Relaxed structures from a DFT study of Si on O's site in TiO2 (I41/amd)

They can include metastable forms and reference structures, such as a clean host or a free molecule. Learned potentials proposed many of the starting structures, and made any amorphous part.

A periodic cell (O47SiTi24, charge +5, net moment 1 μB), relaxed in HSE06:
72
Lattice="0 0 9.58 -7.5551 7.5551 0 -9.4438 -1.8888 4.79" pbc="T T T"
Si -2.04 0.956 0.738
Ti -3.977 3 1.188
Ti -7.374 6.393 1.205
O -9.294 7.072 1.452
O -5.709 2.845 1.59
O -3.71 2.911 3.081
O -11.257 6.543 3.063
O -7.551 6.511 3.141
O -7.531 2.794 3.181
Ti -5.588 -0.96 3.612
Ti -9.444 2.813 3.573
Ti -5.685 2.85 3.615
Ti -9.384 6.529 3.61
O -5.557 0.947 4.002
O -1.863 0.95 3.978
O -13.177 4.725 4.008
O -9.42 4.694 3.968
O -5.625 4.713 4.012
O -9.302 0.896 4.101
O -5.551 -0.925 5.543
O -9.413 6.606 5.494
O -5.636 2.818 5.569
O -13.161 2.871 5.59
O -9.48 2.874 5.587
Ti -1.875 0.955 5.777
Ti -5.637 0.952 5.931
Ti -9.276 1.129 5.985
Ti -5.65 4.718 5.992
Ti -13.144 4.769 5.993
Ti -9.397 4.757 6.007
O -11.203 0.512 6.239
O -7.504 0.845 6.36
O -7.536 4.694 6.405
O -15.058 4.808 6.393
O -11.288 4.76 6.414
O -3.637 0.954 6.508
O -9.447 1.02 7.921
O -5.703 0.956 7.952
O -13.201 4.719 7.963
O -5.651 4.729 7.958
O -9.401 4.821 7.958
Ti -3.942 0.971 8.335
Ti -11.295 4.76 8.343
Ti -7.603 0.926 8.401
Ti -11.336 1.038 8.405
Ti -15.059 4.703 8.392
Ti -7.521 4.688 8.364
O -1.842 0.95 8.705
O -7.596 -0.958 8.801
O -7.549 2.827 8.798
O -3.868 2.836 8.829
O -11.297 2.866 8.769
O -11.417 6.63 8.819
O -7.394 6.664 8.917
O -7.612 0.909 10.345
O -11.35 0.961 10.29
O -3.704 0.951 10.442
O -15.16 4.722 10.36
O -11.227 4.709 10.374
O -7.6 4.668 10.382
Ti -7.585 -0.991 10.739
Ti -11.517 6.467 10.747
Ti -7.623 2.746 10.776
Ti -11.34 2.835 10.787
O -5.703 -0.971 11.134
O -9.448 2.793 11.212
O -13.199 2.883 11.189
O -9.561 -0.945 11.297
O -7.476 -0.936 12.74
O -11.316 2.745 12.751
Ti -9.276 -0.951 13.146
Ti -13.208 2.85 13.144

A periodic cell (O47SiTi24, charge +4), relaxed in HSE06:
72
Lattice="0 0 9.58 -7.5551 7.5551 0 -9.4438 -1.8888 4.79" pbc="T T T"
Si -1.843 0.956 0.699
Ti -3.922 2.965 1.189
Ti -7.394 6.473 1.189
O -9.359 7.004 1.445
O -5.679 2.798 1.591
O -3.712 2.914 3.111
O -11.257 6.536 3.094
O -7.556 6.547 3.138
O -7.518 2.818 3.177
Ti -5.584 -0.953 3.61
Ti -9.433 2.804 3.586
Ti -5.672 2.851 3.612
Ti -9.39 6.533 3.628
O -5.564 0.947 4.008
O -1.864 0.947 4.003
O -13.179 4.722 4.014
O -9.404 4.694 3.982
O -5.638 4.722 4.013
O -9.274 0.912 4.058
O -9.415 6.597 5.513
O -5.545 -0.926 5.55
O -9.491 2.838 5.581
O -5.629 2.82 5.571
O -13.169 2.859 5.596
Ti -1.861 0.948 5.816
Ti -5.63 0.95 5.947
Ti -9.294 1.04 5.967
Ti -9.4 4.718 6.005
Ti -5.65 4.723 5.995
Ti -13.151 4.761 5.993
O -11.267 0.577 6.236
O -7.508 0.837 6.361
O -11.293 4.748 6.417
O -7.538 4.687 6.404
O -15.065 4.839 6.392
O -3.643 0.954 6.508
O -9.451 0.985 7.916
O -5.697 0.962 7.954
O -13.207 4.702 7.963
O -5.649 4.725 7.954
O -9.406 4.806 7.962
Ti -7.597 0.932 8.399
Ti -11.333 1.029 8.416
Ti -3.913 0.97 8.359
Ti -15.071 4.715 8.397
Ti -7.527 4.702 8.377
Ti -11.304 4.758 8.352
O -1.871 0.947 8.608
O -7.577 -0.951 8.814
O -7.548 2.827 8.801
O -3.874 2.844 8.822
O -11.288 2.861 8.781
O -11.437 6.62 8.81
O -7.387 6.636 8.874
O -11.338 0.961 10.307
O -7.619 0.921 10.35
O -3.598 0.95 10.404
O -15.144 4.731 10.367
O -11.237 4.723 10.378
O -7.582 4.696 10.378
Ti -7.577 -0.969 10.764
Ti -11.324 2.841 10.794
Ti -7.601 2.777 10.777
Ti -11.466 6.507 10.751
O -5.677 -0.914 11.147
O -9.436 2.814 11.212
O -13.194 2.883 11.193
O -9.545 -0.942 11.302
O -7.474 -0.951 12.752
O -11.309 2.75 12.756
Ti -13.21 2.846 13.148
Ti -9.284 -0.956 13.198

A periodic cell (O47SiTi24, charge +3, net moment 1 μB), relaxed in HSE06:
72
Lattice="0 0 9.58 -7.5551 7.5551 0 -9.4438 -1.8888 4.79" pbc="T T T"
Si -1.845 0.957 0.696
Ti -3.923 2.964 1.187
Ti -7.397 6.473 1.189
O -9.362 7.006 1.436
O -5.675 2.796 1.591
O -3.715 2.914 3.111
O -11.259 6.538 3.093
O -7.568 6.551 3.139
O -7.517 2.819 3.181
Ti -5.582 -0.957 3.612
Ti -9.418 2.806 3.589
Ti -5.657 2.851 3.619
Ti -9.39 6.537 3.636
O -5.559 0.943 4.003
O -1.877 0.944 3.997
O -13.173 4.718 4.007
O -9.416 4.69 3.984
O -5.641 4.72 4.006
O -9.279 0.909 4.059
O -5.545 -0.939 5.548
O -9.404 6.593 5.518
O -9.475 2.836 5.59
O -5.62 2.822 5.572
O -13.172 2.854 5.594
Ti -1.864 0.95 5.815
Ti -5.627 0.957 5.949
Ti -9.296 1.041 5.972
Ti -9.402 4.722 6.011
Ti -5.658 4.724 5.991
Ti -13.153 4.766 5.992
O -11.275 0.577 6.226
O -7.512 0.849 6.361
O -11.298 4.742 6.417
O -7.54 4.691 6.407
O -15.072 4.836 6.389
O -3.636 0.95 6.507
O -9.464 0.976 7.916
O -5.698 0.948 7.963
O -13.212 4.715 7.964
O -5.646 4.726 7.958
O -9.408 4.809 7.968
Ti -7.592 0.933 8.398
Ti -11.327 1.027 8.423
Ti -3.91 0.962 8.354
Ti -15.07 4.716 8.402
Ti -7.523 4.702 8.375
Ti -11.306 4.752 8.353
O -1.867 0.948 8.609
O -7.597 -0.949 8.811
O -7.56 2.837 8.799
O -3.873 2.842 8.817
O -11.289 2.865 8.78
O -11.431 6.623 8.808
O -7.386 6.646 8.873
O -11.326 0.965 10.31
O -7.611 0.93 10.353
O -3.602 0.951 10.403
O -15.136 4.731 10.367
O -11.245 4.725 10.381
O -7.581 4.701 10.383
Ti -7.586 -0.969 10.759
Ti -11.334 2.843 10.8
Ti -7.603 2.777 10.777
Ti -11.468 6.511 10.751
O -5.675 -0.92 11.142
O -9.428 2.814 11.217
O -13.186 2.871 11.192
O -9.54 -0.944 11.294
O -7.469 -0.947 12.754
O -11.305 2.749 12.76
Ti -13.207 2.84 13.144
Ti -9.279 -0.954 13.185

A periodic cell (O47SiTi24, charge +2), relaxed in HSE06:
72
Lattice="0 0 9.58 -7.5551 7.5551 0 -9.4438 -1.8888 4.79" pbc="T T T"
Ti -3.878 2.835 1.174
Ti -7.562 6.458 1.188
O -5.688 2.832 1.622
O -9.466 6.665 1.596
O -3.757 2.881 3.146
O -7.589 2.749 3.205
O -11.338 6.625 3.163
O -7.56 6.602 3.153
Ti -9.463 3.089 3.546
Ti -9.455 6.724 3.543
Ti -5.647 -0.964 3.592
Ti -5.668 2.831 3.601
O -9.419 4.813 3.878
O -5.63 0.935 3.999
O -1.85 0.984 3.97
O -13.203 4.703 4.006
O -5.696 4.71 3.984
O -9.512 0.486 4.477
O -9.594 3.004 5.439
O -5.631 2.831 5.546
O -9.45 6.641 5.526
O -5.67 -0.95 5.55
O -13.192 2.817 5.579
Si -10.247 -0.48 5.745
Ti -5.556 0.922 5.944
Ti -1.871 0.962 5.984
Ti -13.232 4.718 5.974
Ti -5.651 4.696 5.979
Ti -9.457 4.834 6.029
O -11.349 0.646 6.337
Ti -9.126 1.403 6.292
O -3.757 0.963 6.373
O -7.554 4.686 6.401
O -15.14 4.765 6.36
O -11.346 4.793 6.405
O -7.407 0.991 6.486
O -1.885 0.863 7.896
O -13.246 4.705 7.94
O -9.434 4.697 7.933
O -5.645 4.677 7.946
O -5.595 0.89 8
O -9.401 1.147 8.112
Ti -3.763 0.928 8.391
Ti -7.517 4.632 8.358
Ti -15.137 4.692 8.354
Ti -11.37 4.738 8.356
Ti -7.423 0.889 8.485
Ti -11.356 0.991 8.452
O -7.542 -0.964 8.792
O -7.442 2.811 8.832
O -3.739 2.821 8.794
O -11.37 2.858 8.779
O -7.432 6.543 8.807
O -11.305 6.586 8.791
O -3.822 0.922 10.331
O -11.36 0.953 10.337
O -15.119 4.691 10.337
O -7.511 0.908 10.398
O -11.32 4.717 10.36
O -7.636 4.664 10.374
Ti -7.499 -1.018 10.757
Ti -7.598 2.764 10.805
Ti -11.353 2.874 10.768
Ti -11.354 6.594 10.759
O -9.428 -0.953 11.121
O -5.656 -0.987 11.174
O -13.214 2.846 11.189
O -9.452 2.813 11.165
O -7.531 -0.978 12.721
O -11.318 2.802 12.735
Ti -9.397 -1.125 13.024
Ti -13.202 2.819 13.167

A periodic cell (O47SiTi24, charge +6), relaxed in DD-RSH-CAM:
72
Lattice="0 0 9.58 -7.5551 7.5551 0 -9.4438 -1.8888 4.79" pbc="T T T"
Si -1.823 1.066 0.693
Ti -3.947 3.001 1.172
Ti -7.384 6.389 1.23
O -9.304 7.111 1.415
O -5.698 2.817 1.619
O -3.751 2.936 3.111
O -7.563 6.538 3.1
O -11.246 6.614 3.051
O -7.588 2.744 3.174
Ti -9.458 3.129 3.481
Ti -5.587 -0.933 3.598
Ti -5.694 2.849 3.61
Ti -9.4 6.706 3.577
O -9.445 4.817 3.939
O -5.574 0.96 4.012
O -1.838 1.005 3.982
O -5.666 4.729 3.998
O -13.178 4.753 3.991
O -9.487 -0.672 5.39
O -9.453 2.749 5.366
O -5.563 -0.91 5.527
O -5.601 2.835 5.547
O -9.411 6.64 5.481
O -13.174 2.881 5.561
Ti -1.859 1.002 5.809
Ti -5.602 0.972 5.934
Ti -5.637 4.729 5.968
Ti -13.149 4.777 5.962
Ti -9.412 4.788 5.996
Ti -9.27 1.114 6.17
O -11.292 0.658 6.269
O -7.479 0.933 6.389
O -11.285 4.745 6.384
O -7.549 4.652 6.378
O -15.066 4.77 6.378
O -3.618 0.982 6.5
O -5.657 0.949 7.948
O -9.432 1.099 7.943
O -5.652 4.724 7.914
O -13.2 4.76 7.929
O -9.411 4.763 7.899
Ti -3.869 1.011 8.344
Ti -7.505 4.588 8.313
Ti -11.305 4.802 8.333
Ti -7.491 0.913 8.419
Ti -11.412 1.1 8.409
Ti -15.041 4.704 8.38
O -1.815 1.049 8.601
O -7.587 -0.943 8.801
O -7.507 2.806 8.814
O -11.333 2.905 8.769
O -3.876 2.873 8.818
O -7.439 6.519 8.814
O -11.372 6.663 8.796
O -7.602 0.915 10.342
O -11.351 1.001 10.28
O -15.132 4.737 10.338
O -11.246 4.772 10.343
O -3.568 1.002 10.366
O -7.562 4.671 10.384
Ti -7.542 -0.968 10.735
Ti -11.458 6.554 10.723
Ti -7.6 2.752 10.789
Ti -11.347 2.882 10.759
O -5.676 -0.906 11.15
O -13.196 2.905 11.186
O -9.447 2.882 11.16
O -9.549 -0.961 11.284
O -7.521 -0.89 12.742
O -11.3 2.77 12.718
Ti -9.284 -1.247 13.103
Ti -13.207 2.867 13.129

A periodic cell (O47SiTi24, charge +5, net moment 1 μB), relaxed in DD-RSH-CAM:
72
Lattice="0 0 9.58 -7.5551 7.5551 0 -9.4438 -1.8888 4.79" pbc="T T T"
Si -2.038 0.952 0.747
Ti -3.983 2.999 1.188
Ti -7.374 6.384 1.205
O -9.286 7.079 1.458
O -5.707 2.838 1.603
O -3.701 2.912 3.067
O -11.26 6.547 3.052
O -7.555 6.509 3.133
O -7.532 2.798 3.171
Ti -5.598 -0.961 3.611
Ti -9.441 2.824 3.569
Ti -5.686 2.85 3.616
Ti -9.386 6.532 3.609
O -5.56 0.947 4.014
O -1.86 0.95 3.98
O -13.173 4.727 4.015
O -9.426 4.696 3.976
O -5.627 4.713 4.023
O -9.305 0.901 4.108
O -5.572 -0.926 5.534
O -9.416 6.605 5.483
O -5.632 2.819 5.558
O -13.167 2.868 5.577
O -9.477 2.881 5.575
Ti -1.87 0.955 5.777
Ti -5.643 0.954 5.934
Ti -9.275 1.139 5.979
Ti -5.65 4.719 5.992
Ti -13.147 4.766 5.991
Ti -9.4 4.758 6.007
O -11.189 0.497 6.245
O -7.502 0.875 6.372
O -7.536 4.703 6.417
O -15.059 4.781 6.405
O -11.293 4.76 6.421
O -3.625 0.955 6.521
O -5.695 0.944 7.941
O -9.444 1.022 7.909
O -5.65 4.73 7.949
O -9.404 4.813 7.947
O -13.202 4.728 7.952
Ti -3.935 0.969 8.337
Ti -11.3 4.754 8.343
Ti -7.598 0.928 8.4
Ti -11.329 1.036 8.407
Ti -15.06 4.702 8.393
Ti -7.52 4.682 8.361
O -1.837 0.95 8.725
O -7.604 -0.957 8.809
O -7.547 2.825 8.805
O -3.863 2.833 8.838
O -11.296 2.866 8.779
O -11.405 6.629 8.831
O -7.397 6.665 8.929
O -7.611 0.912 10.335
O -11.345 0.963 10.279
O -3.691 0.949 10.433
O -15.148 4.723 10.35
O -11.253 4.708 10.365
O -7.594 4.662 10.368
Ti -7.586 -0.989 10.74
Ti -11.527 6.466 10.749
Ti -7.62 2.748 10.777
Ti -11.341 2.835 10.787
O -5.707 -0.963 11.141
O -9.445 2.798 11.22
O -13.2 2.866 11.202
O -9.569 -0.947 11.3
O -7.481 -0.937 12.726
O -11.316 2.753 12.739
Ti -13.207 2.851 13.144
Ti -9.28 -0.949 13.152

A periodic cell (O47SiTi24, charge +4), relaxed in DD-RSH-CAM:
72
Lattice="0 0 9.58 -7.5551 7.5551 0 -9.4438 -1.8888 4.79" pbc="T T T"
Si -1.858 0.953 0.71
Ti -3.921 2.965 1.19
Ti -7.394 6.467 1.186
O -9.361 7.01 1.45
O -5.674 2.803 1.606
O -3.709 2.912 3.102
O -11.263 6.54 3.087
O -7.562 6.546 3.126
O -7.521 2.817 3.169
Ti -5.593 -0.953 3.609
Ti -9.43 2.804 3.586
Ti -5.672 2.851 3.613
Ti -9.394 6.531 3.625
O -5.564 0.947 4.024
O -1.861 0.948 3.996
O -13.175 4.726 4.023
O -9.412 4.691 3.989
O -5.637 4.723 4.026
O -9.283 0.91 4.067
O -5.564 -0.927 5.544
O -9.418 6.593 5.498
O -9.484 2.844 5.573
O -5.623 2.821 5.56
O -13.164 2.856 5.584
Ti -1.858 0.947 5.804
Ti -9.291 1.045 5.965
Ti -5.629 0.953 5.955
Ti -9.399 4.719 6.003
Ti -5.649 4.723 5.996
Ti -13.152 4.757 5.991
O -11.263 0.563 6.241
O -7.501 0.865 6.376
O -11.295 4.748 6.426
O -7.536 4.695 6.417
O -15.064 4.807 6.403
O -3.626 0.955 6.519
O -5.691 0.949 7.947
O -9.451 0.99 7.904
O -5.648 4.727 7.945
O -13.209 4.717 7.952
O -9.41 4.795 7.951
Ti -7.593 0.936 8.4
Ti -11.33 1.032 8.417
Ti -3.901 0.97 8.359
Ti -15.073 4.714 8.394
Ti -7.525 4.704 8.376
Ti -11.308 4.757 8.353
O -1.867 0.947 8.634
O -7.588 -0.95 8.821
O -7.546 2.828 8.81
O -3.871 2.844 8.832
O -11.292 2.866 8.792
O -11.427 6.622 8.824
O -7.394 6.641 8.88
O -7.608 0.922 10.341
O -11.333 0.964 10.294
O -3.601 0.948 10.4
O -15.134 4.73 10.353
O -11.25 4.72 10.37
O -7.585 4.69 10.365
Ti -7.576 -0.97 10.766
Ti -11.324 2.842 10.795
Ti -7.593 2.779 10.779
Ti -11.467 6.505 10.755
O -5.679 -0.918 11.156
O -9.432 2.813 11.221
O -13.194 2.868 11.205
O -9.555 -0.944 11.295
O -7.477 -0.947 12.738
O -11.309 2.759 12.744
Ti -13.211 2.849 13.148
Ti -9.291 -0.955 13.183

A periodic cell (O47SiTi24, charge +3, net moment 1 μB), relaxed in DD-RSH-CAM:
72
Lattice="0 0 9.58 -7.5551 7.5551 0 -9.4438 -1.8888 4.79" pbc="T T T"
Si -1.868 0.947 0.742
Ti -3.936 2.968 1.185
Ti -7.392 6.47 1.191
O -9.361 7.003 1.46
O -5.686 2.823 1.582
O -3.722 2.926 3.093
O -11.261 6.529 3.081
O -7.566 6.56 3.124
O -7.526 2.822 3.163
Ti -5.596 -0.939 3.62
Ti -9.42 2.8 3.588
Ti -5.666 2.844 3.617
Ti -9.393 6.532 3.621
O -1.882 0.946 3.994
O -5.557 0.954 3.971
O -13.176 4.692 3.988
O -9.413 4.689 3.98
O -5.64 4.763 3.986
O -9.281 0.91 4.083
O -5.56 -0.996 5.497
O -5.629 2.904 5.508
O -9.401 6.591 5.489
O -13.159 2.847 5.572
O -9.477 2.853 5.57
Ti -1.841 0.943 5.81
Ti -9.301 1.045 5.996
Ti -5.614 0.961 5.97
Ti -9.398 4.714 6.002
Ti -5.653 4.721 5.967
Ti -13.148 4.765 5.964
O -11.27 0.555 6.257
O -7.568 0.843 6.436
O -11.289 4.737 6.422
O -7.539 4.713 6.41
O -15.064 4.788 6.395
O -3.536 0.942 6.574
O -9.488 1.013 7.937
O -13.202 4.747 7.943
O -5.649 4.71 7.935
O -9.405 4.791 7.947
O -5.684 0.935 7.998
Ti -11.306 4.754 8.346
Ti -7.589 0.933 8.39
Ti -11.338 1.031 8.425
Ti -3.899 0.962 8.37
Ti -15.06 4.722 8.387
Ti -7.516 4.699 8.371
O -1.844 0.944 8.681
O -7.613 -0.935 8.821
O -7.55 2.83 8.805
O -3.861 2.831 8.831
O -11.316 2.871 8.791
O -11.398 6.61 8.831
O -7.383 6.638 8.88
O -11.326 0.965 10.293
O -15.134 4.749 10.345
O -7.616 0.928 10.356
O -3.602 0.941 10.419
O -11.247 4.714 10.375
O -7.6 4.694 10.357
Ti -7.579 -0.963 10.765
Ti -11.328 2.843 10.797
Ti -7.603 2.778 10.774
Ti -11.481 6.494 10.759
O -5.683 -0.926 11.137
O -9.435 2.813 11.22
O -13.19 2.878 11.195
O -9.552 -0.944 11.317
O -7.476 -0.948 12.739
O -11.306 2.74 12.74
Ti -13.211 2.843 13.138
Ti -9.281 -0.951 13.216

A periodic cell (O47SiTi24, charge +2), relaxed in DD-RSH-CAM:
72
Lattice="0 0 9.58 -7.5551 7.5551 0 -9.4438 -1.8888 4.79" pbc="T T T"
Ti -3.875 2.83 1.173
Ti -7.57 6.439 1.209
O -5.685 2.808 1.632
O -9.476 6.594 1.617
O -3.755 2.883 3.137
O -7.561 6.61 3.148
O -7.59 2.783 3.186
O -11.347 6.647 3.155
Ti -9.465 3.122 3.529
Ti -9.462 6.723 3.542
Ti -5.651 -0.96 3.592
Ti -5.663 2.833 3.6
O -9.436 4.837 3.897
O -5.648 0.939 4.014
O -1.852 0.988 3.977
O -13.205 4.704 4.014
O -5.689 4.713 3.993
O -9.513 0.449 4.488
O -9.561 3.009 5.411
O -5.663 -0.949 5.541
O -5.635 2.833 5.537
O -9.457 6.645 5.523
O -13.205 2.815 5.567
Si -10.256 -0.468 5.76
Ti -5.56 0.927 5.949
Ti -1.88 0.96 5.978
Ti -13.233 4.721 5.971
Ti -5.649 4.701 5.975
Ti -9.46 4.834 6.024
O -11.351 0.661 6.342
Ti -9.11 1.407 6.279
O -3.758 0.967 6.383
O -7.552 4.7 6.411
O -15.141 4.753 6.373
O -11.344 4.774 6.411
O -7.397 0.982 6.502
O -1.882 0.864 7.885
O -13.244 4.712 7.927
O -9.435 4.696 7.922
O -5.646 4.684 7.937
O -5.587 0.892 8
O -9.4 1.152 8.094
Ti -3.759 0.921 8.39
Ti -11.347 0.991 8.448
Ti -7.514 4.634 8.353
Ti -15.128 4.699 8.355
Ti -11.366 4.734 8.355
Ti -7.42 0.895 8.482
O -7.539 -0.961 8.805
O -7.443 2.809 8.836
O -3.74 2.818 8.805
O -11.371 2.855 8.79
O -7.451 6.538 8.828
O -11.304 6.582 8.799
O -3.791 0.917 10.324
O -11.347 0.954 10.328
O -15.107 4.693 10.327
O -11.348 4.714 10.346
O -7.525 0.909 10.39
O -7.607 4.657 10.364
Ti -7.502 -1.014 10.757
Ti -7.59 2.764 10.8
Ti -11.357 2.871 10.764
Ti -11.36 6.588 10.76
O -9.43 -0.97 11.136
O -5.659 -0.977 11.183
O -13.215 2.831 11.202
O -9.454 2.836 11.17
O -7.538 -0.992 12.711
O -11.316 2.821 12.727
Ti -9.405 -1.141 13.021
Ti -13.203 2.816 13.169
